Relaxed structures: HfZr3Nb2N6

One point defect at a time was put into HfZr3Nb2N6: N vacancy (site 1 of 3); Zr vacancy (site 1 of 2); Zr-on-Hf antisite. The perfect cell has 48 atoms. Its lattice was held, and the atoms relaxed.

HfZr3Nb2N6 (P-6m2), relaxed in PBEsol:
{"group": "P-6m2", "cell": {"a": 3.079, "c": 16.412}, "sites": [["Hf", "1a", 0, 0, 0], ["N", "2i", "2/3", "1/3", 0.082], ["N", "2i", "2/3", "1/3", 0.2535], ["N", "2i", "2/3", "1/3", 0.4133], ["Nb", "2g", 0, 0, 0.3335], ["Zr", "1d", "1/3", "2/3", 0.5], ["Zr", "2h", "1/3", "2/3", 0.1658]]}

A neutral N vacancy (site 1 of 3) in HfZr3Nb2N6 (P-6m2), 48-atom cell, relaxed in r2SCAN:
{"group": "P3m1", "cell": {"a": 6.195, "c": 16.571}, "sites": [["Hf", "1c", "2/3", "1/3", 0.0018], ["Hf", "3d", 0.1686, 0.3373, 0.9988], ["N", "1a", 0, 0, 0.2528], ["N", "1a", 0, 0, 0.4129], ["N", "1a", 0, 0, 0.5866], ["N", "1a", 0, 0, 0.7469], ["N", "1a", 0, 0, 0.9222], ["N", "3d", 0.0002, 0.5001, 0.9184], ["N", "3d", 0.0003, 0.5002, 0.2532], ["N", "3d", 0.0004, 0.5002, 0.7469], ["N", "3d", 0.0004, 0.5002, 0.4132], ["N", "3d", 0.0005, 0.5002, 0.0815], ["N", "3d", 0.5, 0.0001, 0.5866], ["Nb", "1c", "2/3", "1/3", 0.334], ["Nb", "1c", "2/3", "1/3", 0.6671], ["Nb", "3d", 0.1664, 0.3327, 0.3327], ["Nb", "3d", 0.1664, 0.3328, 0.6666], ["Zr", "1b", "1/3", "2/3", 0.1642], ["Zr", "1b", "1/3", "2/3", 0.4997], ["Zr", "1b", "1/3", "2/3", 0.8341], ["Zr", "3d", 0.3332, 0.1666, 0.4998], ["Zr", "3d", 0.3336, 0.1668, 0.8353], ["Zr", "3d", 0.3375, 0.1687, 0.1657]]}

A neutral N vacancy (site 1 of 3) in HfZr3Nb2N6 (P-6m2), 48-atom cell, relaxed in PBEsol:
{"group": "P3m1", "cell": {"a": 6.159, "c": 16.412}, "sites": [["Hf", "1c", "2/3", "1/3", 0.0018], ["Hf", "3d", 0.1686, 0.3372, 0.9987], ["N", "1a", 0, 0, 0.2527], ["N", "1a", 0, 0, 0.413], ["N", "1a", 0, 0, 0.5866], ["N", "1a", 0, 0, 0.7465], ["N", "1a", 0, 0, 0.9215], ["N", "3d", 0.0002, 0.5001, 0.9179], ["N", "3d", 0.0003, 0.5001, 0.7465], ["N", "3d", 0.0005, 0.5002, 0.4132], ["N", "3d", 0.0006, 0.5003, 0.0821], ["N", "3d", 0.5, 0.0001, 0.2536], ["N", "3d", 0.5001, 0.0002, 0.5865], ["Nb", "1c", "2/3", "1/3", 0.3343], ["Nb", "1c", "2/3", "1/3", 0.6669], ["Nb", "3d", 0.1663, 0.3327, 0.3328], ["Nb", "3d", 0.1664, 0.3328, 0.6664], ["Zr", "1b", "1/3", "2/3", 0.1647], ["Zr", "1b", "1/3", "2/3", 0.4997], ["Zr", "1b", "1/3", "2/3", 0.8337], ["Zr", "3d", 0.3331, 0.1666, 0.4998], ["Zr", "3d", 0.3333, 0.1667, 0.8349], ["Zr", "3d", 0.3374, 0.1687, 0.1664]]}

A neutral Zr vacancy (site 1 of 2) in HfZr3Nb2N6 (P-6m2), 48-atom cell, relaxed in r2SCAN:
{"group": "P3m1", "cell": {"a": 6.195, "c": 16.571}, "sites": [["Hf", "1b", "1/3", "2/3", 0.997], ["Hf", "3d", 0.3286, 0.1643, 0.002], ["N", "1c", "2/3", "1/3", 0.0845], ["N", "1c", "2/3", "1/3", 0.2511], ["N", "1c", "2/3", "1/3", 0.4124], ["N", "1c", "2/3", "1/3", 0.5861], ["N", "1c", "2/3", "1/3", 0.7475], ["N", "1c", "2/3", "1/3", 0.9198], ["N", "3d", 0.1648, 0.3295, 0.4129], ["N", "3d", 0.1659, 0.3319, 0.9179], ["N", "3d", 0.1667, 0.3334, 0.5862], ["N", "3d", 0.1669, 0.3337, 0.7469], ["N", "3d", 0.1727, 0.3455, 0.0801], ["N", "3d", 0.1731, 0.3462, 0.2546], ["Nb", "1b", "1/3", "2/3", 0.336], ["Nb", "1b", "1/3", "2/3", 0.6665], ["Nb", "3d", 0.3304, 0.1652, 0.3305], ["Nb", "3d", 0.3331, 0.1665, 0.6664], ["Zr", "1a", 0, 0, 0.4987], ["Zr", "1a", 0, 0, 0.8358], ["Zr", "3d", 0.0123, 0.5062, 0.1668], ["Zr", "3d", 0.5004, 0.0009, 0.4989], ["Zr", "3d", 0.5005, 0.0009, 0.8363]]}

A neutral Zr vacancy (site 1 of 2) in HfZr3Nb2N6 (P-6m2), 48-atom cell, relaxed in PBEsol:
{"group": "P3m1", "cell": {"a": 6.159, "c": 16.412}, "sites": [["Hf", "1b", "1/3", "2/3", 0.9971], ["Hf", "3d", 0.3292, 0.1646, 0.0023], ["N", "1c", "2/3", "1/3", 0.0847], ["N", "1c", "2/3", "1/3", 0.2517], ["N", "1c", "2/3", "1/3", 0.4122], ["N", "1c", "2/3", "1/3", 0.5862], ["N", "1c", "2/3", "1/3", 0.747], ["N", "1c", "2/3", "1/3", 0.9192], ["N", "3d", 0.1648, 0.3297, 0.4129], ["N", "3d", 0.1659, 0.3317, 0.9175], ["N", "3d", 0.1667, 0.3334, 0.5863], ["N", "3d", 0.1669, 0.3338, 0.7465], ["N", "3d", 0.1721, 0.3443, 0.0808], ["N", "3d", 0.1724, 0.3447, 0.255], ["Nb", "1b", "1/3", "2/3", 0.3361], ["Nb", "1b", "1/3", "2/3", 0.6664], ["Nb", "3d", 0.3307, 0.1653, 0.3307], ["Nb", "3d", 0.3331, 0.1666, 0.6662], ["Zr", "1a", 0, 0, 0.4988], ["Zr", "1a", 0, 0, 0.8355], ["Zr", "3d", 0.0107, 0.5053, 0.1668], ["Zr", "3d", 0.5004, 0.0007, 0.4989], ["Zr", "3d", 0.5005, 0.0009, 0.8358]]}

A neutral Zr-on-Hf antisite in HfZr3Nb2N6 (P-6m2), 48-atom cell, relaxed in r2SCAN:
{"group": "P-6m2", "cell": {"a": 6.195, "c": 16.571}, "sites": [["Hf", "3j", 0.5001, 0.0002, 0], ["N", "2h", "1/3", "2/3", 0.0815], ["N", "2h", "1/3", "2/3", 0.2532], ["N", "2h", "1/3", "2/3", 0.4132], ["N", "6n", 0.3331, 0.1665, 0.2534], ["N", "6n", 0.3333, 0.1667, 0.4133], ["N", "6n", 0.3364, 0.1682, 0.082], ["Nb", "2g", 0, 0, 0.3335], ["Nb", "6n", 0.0001, 0.5001, 0.3334], ["Zr", "1a", 0, 0, 0], ["Zr", "1f", "2/3", "1/3", 0.5], ["Zr", "2i", "2/3", "1/3", 0.1659], ["Zr", "3k", 0.1667, 0.3333, 0.5], ["Zr", "6n", 0.1665, 0.3331, 0.1655]]}

A neutral Zr-on-Hf antisite in HfZr3Nb2N6 (P-6m2), 48-atom cell, relaxed in PBEsol:
{"group": "P-6m2", "cell": {"a": 6.159, "c": 16.412}, "sites": [["Hf", "3j", 0.5002, 0.0003, 0], ["N", "2h", "1/3", "2/3", 0.0821], ["N", "2h", "1/3", "2/3", 0.2535], ["N", "2h", "1/3", "2/3", 0.4133], ["N", "6n", 0.3331, 0.1665, 0.2537], ["N", "6n", 0.3333, 0.1667, 0.4134], ["N", "6n", 0.3359, 0.168, 0.0825], ["Nb", "2g", 0, 0, 0.3337], ["Nb", "6n", 0.0001, 0.5, 0.3336], ["Zr", "1a", 0, 0, 0], ["Zr", "1f", "2/3", "1/3", 0.5], ["Zr", "2i", "2/3", "1/3", 0.1663], ["Zr", "3k", 0.1667, 0.3333, 0.5], ["Zr", "6n", 0.1666, 0.3332, 0.1659]]}
